Relaxed structures from a DFT study of interstitial Fe in In2O3 (Ia-3)

They can include metastable forms, forms that only their symmetry keeps from distorting, and reference structures, such as a clean host or a free molecule. Many lattices were held, and may come from another functional.

A supercell with the defect (1 Fe, 32 In and 48 O atoms, charge +3, net moment 5 μB), relaxed in r2SCAN:
81
Lattice="0 0 -10.1756 0 10.1756 0 10.1756 0 0" pbc="T T T"
In 0.012 0.013 -10.163
In 7.64 2.174 -10.169
In 2.543 2.889 -10.175
In 0.036 5.089 -10.15
In 5.087 0.026 -10.139
In 2.512 7.997 -10.142
O 6.511 3.756 -9.265
O 3.646 1.344 -9.208
O 1.427 6.438 -9.202
O 8.75 8.842 -9.213
O 9.211 1.438 -8.829
O 0.967 3.647 -8.832
O 8.829 6.067 -8.763
O 6.083 6.501 -8.818
O 4.123 8.746 -8.824
O 6.436 0.974 -8.748
O 3.746 4.134 -8.743
O 1.346 9.212 -8.739
In 5.073 2.51 -8.047
In 0.006 7.642 -8.003
In 7.996 0.035 -7.663
In 7.315 5.048 -7.686
In 2.127 5.075 -7.667
In 2.888 0.002 -7.632
In 0 2.545 -7.287
In 5.08 7.643 -7.294
O 3.66 6.089 -6.575
O 1.342 0.969 -6.529
O 6.087 3.601 -6.515
O 8.813 4.134 -6.491
O 9.277 8.815 -6.48
O 6.458 9.191 -6.519
O 4.132 1.434 -6.429
O 0.909 6.512 -6.421
O 8.745 1.353 -6.052
O 1.432 3.748 -6.042
O 3.683 8.815 -6.043
O 6.399 6.395 -5.875
In 4.726 4.728 -5.448
In 7.776 8.123 -5.203
In 0.025 0.038 -5.088
In 2.508 2.129 -5.101
In 7.641 2.883 -5.094
In 10.162 5.081 -5.08
In 2.489 7.317 -5.128
In 5.094 10.164 -5.095
O 6.5 1.358 -4.091
O 3.599 3.661 -4.087
O 8.531 6.43 -4.076
O 1.412 8.831 -4.109
Fe 6.261 6.262 -3.918
O 6.393 4.304 -3.776
O 4.302 6.4 -3.783
O 3.754 0.911 -3.664
O 0.973 1.428 -3.739
O 9.189 3.658 -3.717
O 1.356 6.085 -3.675
O 6.099 8.534 -3.747
O 8.844 9.227 -3.674
In 5.046 2.49 -2.859
In 10.166 7.656 -2.863
In 2.173 0.007 -2.535
In 2.881 5.082 -2.534
In 7.312 10.168 -2.521
In 8.12 4.974 -2.399
In 0.033 2.514 -2.179
In 4.973 7.776 -2.054
O 6.429 6.099 -1.638
O 8.84 0.964 -1.425
O 4.132 3.685 -1.361
O 1.351 4.125 -1.43
O 3.696 9.277 -1.363
O 6.066 1.414 -1.346
O 9.226 6.502 -1.332
O 0.963 8.752 -1.335
O 1.436 1.347 -0.965
O 3.655 6.459 -0.986
O 8.813 3.697 -0.898
O 6.501 8.845 -0.95
In 5.08 5.096 -0.013
In 7.654 7.313 -0.009

A supercell with the defect (1 Fe, 64 In and 96 O atoms, charge +3, net moment 5 μB), relaxed in r2SCAN:
161
Lattice="-10.1756 -10.1756 0 -10.1756 0 -10.1756 0 -10.1756 -10.1756" pbc="T T T"
O -11.606 -11.527 -19.384
O -16.606 -16.232 -18.899
O -14.275 -13.858 -18.923
In -13.043 -15.298 -17.849
In -12.361 -10.148 -17.845
In -15.274 -12.706 -17.459
In -10.186 -7.631 -17.466
O -16.683 -14.266 -16.75
O -14.266 -16.75 -16.682
O -11.069 -11.552 -16.657
O -13.891 -11.167 -16.696
O -8.841 -9.205 -16.71
O -16.233 -18.9 -16.605
O -18.9 -16.605 -16.232
O -11.61 -8.844 -16.231
O -13.95 -13.957 -16.037
In -15.613 -15.613 -15.613
In -12.577 -12.227 -15.38
In -12.706 -17.46 -15.273
In -10.192 -15.264 -15.263
In -17.85 -13.043 -15.298
In -15.263 -10.192 -15.264
In -10.144 -10.146 -15.261
In -7.676 -8.043 -15.271
In -10.176 -5.1 -15.264
O -13.859 -18.924 -14.274
O -16.751 -16.682 -14.266
O -11.846 -13.923 -14.25
O -8.76 -11.525 -14.286
O -13.831 -8.917 -14.286
Fe -14.078 -14.077 -14.075
O -16.039 -13.949 -13.956
O -11.167 -16.697 -13.891
O -13.957 -16.038 -13.948
O -18.924 -14.274 -13.858
O -14.251 -11.846 -13.922
O -9.206 -8.758 -13.907
O -11.143 -6.52 -13.925
O -8.918 -14.286 -13.83
O -11.505 -11.137 -13.847
O -6.436 -9.232 -13.84
In -15.298 -17.849 -13.043
In -10.182 -12.698 -13.037
In -17.46 -15.273 -12.706
In -13.038 -10.181 -12.698
In -7.975 -10.188 -12.702
In -2.89 -10.185 -12.718
In -12.384 -5.097 -12.721
In -12.227 -15.38 -12.577
In -10.149 -17.845 -12.36
In -5.098 -12.721 -12.384
In -10.173 -7.63 -12.374
In -15.381 -12.576 -12.226
O -13.923 -14.249 -11.847
O -11.528 -19.384 -11.605
O -8.845 -16.231 -11.61
O -6.435 -11.155 -11.592
O -16.658 -11.068 -11.551
O -11.507 -9.213 -11.6
O -8.817 -6.059 -11.601
O -11.137 -13.847 -11.504
O -19.384 -11.605 -11.527
O -9.213 -11.6 -11.506
O -14.287 -8.759 -11.525
O -4.12 -8.753 -11.518
O -6.034 -6.486 -11.543
O -11.145 -3.67 -11.526
O -16.697 -13.891 -11.167
O -11.593 -6.434 -11.154
O -11.553 -16.657 -11.069
O -6.52 -13.926 -11.143
O -13.848 -11.504 -11.136
O -3.67 -11.526 -11.144
O -8.743 -8.825 -11.148
In -7.632 -17.466 -10.185
In -15.265 -15.263 -10.191
In -5.101 -15.264 -10.175
In -12.698 -13.037 -10.181
In -7.63 -12.374 -10.172
In -10.16 -10.159 -10.159
In -5.094 -10.185 -10.173
In -12.703 -7.974 -10.188
In -2.557 -8.007 -10.16
In -7.639 -7.289 -10.166
In -10.174 -5.094 -10.184
In -12.719 -2.889 -10.184
In -10.147 -15.261 -10.143
In -17.846 -12.361 -10.148
In -15.262 -10.143 -10.146
O -8.759 -13.907 -9.205
O -11.601 -11.506 -9.213
O -16.712 -8.84 -9.205
O -6.511 -8.826 -9.209
O -13.841 -6.435 -9.232
O -3.664 -6.421 -9.239
O -8.743 -3.756 -9.206
O -14.287 -13.83 -8.918
O -9.206 -16.711 -8.84
O -11.526 -14.286 -8.759
O -16.231 -11.61 -8.844
O -6.059 -11.601 -8.817
O -13.907 -9.205 -8.759
O -11.149 -8.742 -8.825
O -0.967 -8.75 -8.838
O -9.21 -6.51 -8.826
O -6.434 -6.049 -8.77
O -11.519 -4.119 -8.753
O -8.826 -11.148 -8.742
O -3.756 -9.206 -8.742
O -8.839 -0.966 -8.749
In -10.188 -12.703 -7.974
In -15.272 -7.675 -8.043
In -5.097 -7.626 -7.98
In -10.161 -2.557 -8.007
In -8.044 -15.271 -7.675
In -17.466 -10.185 -7.631
In -12.375 -10.172 -7.629
In -7.29 -10.166 -7.638
In -7.981 -5.097 -7.626
In -2.882 -5.098 -7.646
In -10.166 -7.638 -7.289
In -5.089 -2.549 -7.305
O -13.926 -11.143 -6.52
O -8.827 -9.209 -6.51
O -1.34 -6.07 -6.522
O -11.543 -6.034 -6.486
O -6.443 -4.114 -6.521
O -9.233 -13.84 -6.435
O -11.155 -11.593 -6.434
O -6.049 -8.77 -6.433
O -4.114 -6.521 -6.442
O -9.239 -3.664 -6.421
O -11.601 -8.817 -6.059
O -3.67 -3.747 -6.093
O -6.522 -1.34 -6.069
O -6.486 -11.543 -6.034
O -8.77 -6.433 -6.048
In -12.722 -12.384 -5.097
In -15.264 -10.175 -5.1
In -10.185 -10.174 -5.094
In -7.626 -7.98 -5.096
In -2.55 -7.306 -5.088
In -5.098 -5.097 -5.097
In -7.647 -2.881 -5.098
O -8.754 -11.518 -4.119
O -6.522 -6.442 -4.114
O -1.411 -3.749 -4.119
O -9.207 -8.742 -3.756
O -11.526 -11.144 -3.67
O -6.421 -9.239 -3.663
O -3.747 -6.092 -3.669
O -6.093 -3.67 -3.747
O -4.119 -1.41 -3.749
In -10.185 -12.718 -2.889
In -5.099 -7.646 -2.881
In -8.008 -10.16 -2.556
In -7.306 -5.089 -2.549
O -3.75 -4.119 -1.41
O -6.07 -6.522 -1.34
O -8.75 -8.839 -0.966
In -0.008 -0.007 -0.007

A supercell with the defect (1 Fe, 32 In and 48 O atoms, charge +3, net moment 5 μB), relaxed in HSE06:
81
Lattice="0 0 -10.1514 0 10.1514 0 10.1514 0 0" pbc="T T T"
In 7.618 2.163 -10.15
In 0.009 0.01 -10.141
In 5.071 0.022 -10.116
In 0.034 5.072 -10.129
In 2.502 7.974 -10.117
O 3.635 1.337 -9.188
O 6.489 3.742 -9.249
O 1.417 6.418 -9.179
O 8.726 8.816 -9.192
O 9.182 1.429 -8.811
O 0.962 3.636 -8.814
O 6.066 6.479 -8.804
O 4.109 8.721 -8.802
O 6.417 0.972 -8.733
O 3.731 4.114 -8.73
O 8.802 6.05 -8.748
O 1.339 9.183 -8.722
In 5.056 2.5 -8.031
In 0 7.619 -7.988
In 7.291 5.029 -7.676
In 2.119 5.057 -7.651
In 7.973 0.034 -7.649
In 2.878 10.148 -7.617
In 10.147 2.534 -7.273
In 5.064 7.617 -7.274
O 3.644 6.064 -6.558
O 1.336 0.963 -6.515
O 6.063 3.593 -6.506
O 8.784 4.12 -6.48
O 9.248 8.792 -6.469
O 6.437 9.169 -6.505
O 4.113 1.421 -6.419
O 0.901 6.49 -6.409
O 8.721 1.349 -6.041
O 1.42 3.732 -6.037
O 3.67 8.785 -6.031
O 6.375 6.384 -5.86
In 4.723 4.724 -5.427
In 7.753 8.108 -5.199
In 0.021 0.035 -5.079
In 2.499 2.12 -5.094
In 7.616 2.876 -5.086
In 10.135 5.06 -5.076
In 2.474 7.292 -5.122
In 5.074 10.136 -5.091
O 6.478 1.347 -4.084
O 3.592 3.645 -4.087
O 8.488 6.415 -4.065
O 1.402 8.803 -4.101
Fe 6.258 6.259 -3.892
O 6.383 4.291 -3.774
O 4.29 6.377 -3.767
O 3.741 0.902 -3.66
O 0.971 1.418 -3.733
O 9.168 3.646 -3.713
O 1.346 6.067 -3.672
O 6.085 8.49 -3.736
O 8.817 9.2 -3.67
In 5.028 2.475 -2.859
In 10.138 7.635 -2.858
In 2.162 0.001 -2.532
In 2.876 5.065 -2.534
In 7.292 10.139 -2.516
In 8.107 4.952 -2.396
In 0.033 2.502 -2.177
In 4.951 7.754 -2.043
O 6.414 6.086 -1.661
O 8.815 0.959 -1.424
O 4.119 3.671 -1.366
O 1.348 4.11 -1.43
O 3.681 9.249 -1.359
O 6.049 1.403 -1.348
O 9.199 6.48 -1.333
O 0.958 8.728 -1.335
O 1.428 1.34 -0.968
O 3.645 6.438 -0.982
O 6.479 8.818 -0.951
O 8.791 3.682 -0.902
In 2.533 2.878 -0.003
In 5.059 5.075 -0.015
In 7.634 7.293 -0.012

A supercell with the defect (1 Fe, 32 In and 48 O atoms, charge +3, net moment 5 μB), relaxed in PBEsol:
81
Lattice="0 0 -10.1698 0 10.1698 0 10.1698 0 0" pbc="T T T"
In 0.006 0.007 -10.162
In 7.632 2.167 -10.167
In 0.031 5.082 -10.151
In 5.081 0.018 -10.138
In 2.509 7.989 -10.145
O 6.501 3.744 -9.254
O 3.639 1.337 -9.206
O 1.422 6.43 -9.203
O 8.744 8.83 -9.207
O 9.2 1.429 -8.827
O 0.962 3.64 -8.832
O 8.822 6.058 -8.763
O 6.078 6.489 -8.805
O 4.115 8.738 -8.824
O 6.429 0.966 -8.747
O 3.741 4.125 -8.743
O 1.341 9.2 -8.74
In 5.067 2.5 -8.048
In 0.002 7.633 -8.002
In 7.989 0.025 -7.659
In 7.308 5.039 -7.685
In 2.12 5.068 -7.669
In 2.883 10.166 -7.632
In 10.165 2.537 -7.285
In 5.076 7.638 -7.293
O 3.657 6.086 -6.578
O 1.336 0.963 -6.529
O 6.085 3.591 -6.511
O 8.805 4.123 -6.49
O 9.261 8.801 -6.474
O 6.45 9.175 -6.513
O 4.124 1.427 -6.428
O 0.914 6.502 -6.425
O 8.737 1.346 -6.054
O 1.426 3.742 -6.044
O 3.678 8.806 -6.046
O 6.397 6.381 -5.875
In 4.704 4.706 -5.463
In 7.761 8.111 -5.183
In 0.017 0.032 -5.088
In 2.499 2.121 -5.101
In 7.637 2.877 -5.092
In 10.154 5.078 -5.082
In 2.483 7.309 -5.131
In 5.087 10.155 -5.092
O 6.488 1.364 -4.09
O 3.59 3.658 -4.083
O 8.564 6.424 -4.087
O 1.406 8.823 -4.111
Fe 6.225 6.226 -3.945
O 6.38 4.296 -3.771
O 4.295 6.398 -3.789
O 3.743 0.915 -3.668
O 0.966 1.423 -3.739
O 9.174 3.656 -3.719
O 1.363 6.08 -3.68
O 6.082 8.565 -3.746
O 8.835 9.222 -3.67
In 5.038 2.484 -2.86
In 10.16 7.647 -2.87
In 2.166 0.003 -2.536
In 2.876 5.077 -2.531
In 7.298 10.161 -2.522
In 8.109 4.987 -2.407
In 0.023 2.511 -2.18
In 4.986 7.761 -2.059
O 6.423 6.083 -1.602
O 8.829 0.963 -1.424
O 4.122 3.679 -1.363
O 1.344 4.116 -1.431
O 3.695 9.261 -1.369
O 6.057 1.407 -1.346
O 9.22 6.5 -1.334
O 0.962 8.745 -1.34
O 1.428 1.342 -0.969
O 3.655 6.45 -0.994
O 8.799 3.696 -0.908
O 6.499 8.836 -0.948
In 2.536 2.884 -0.003
In 5.077 5.088 -0.015
In 7.646 7.299 -0.008
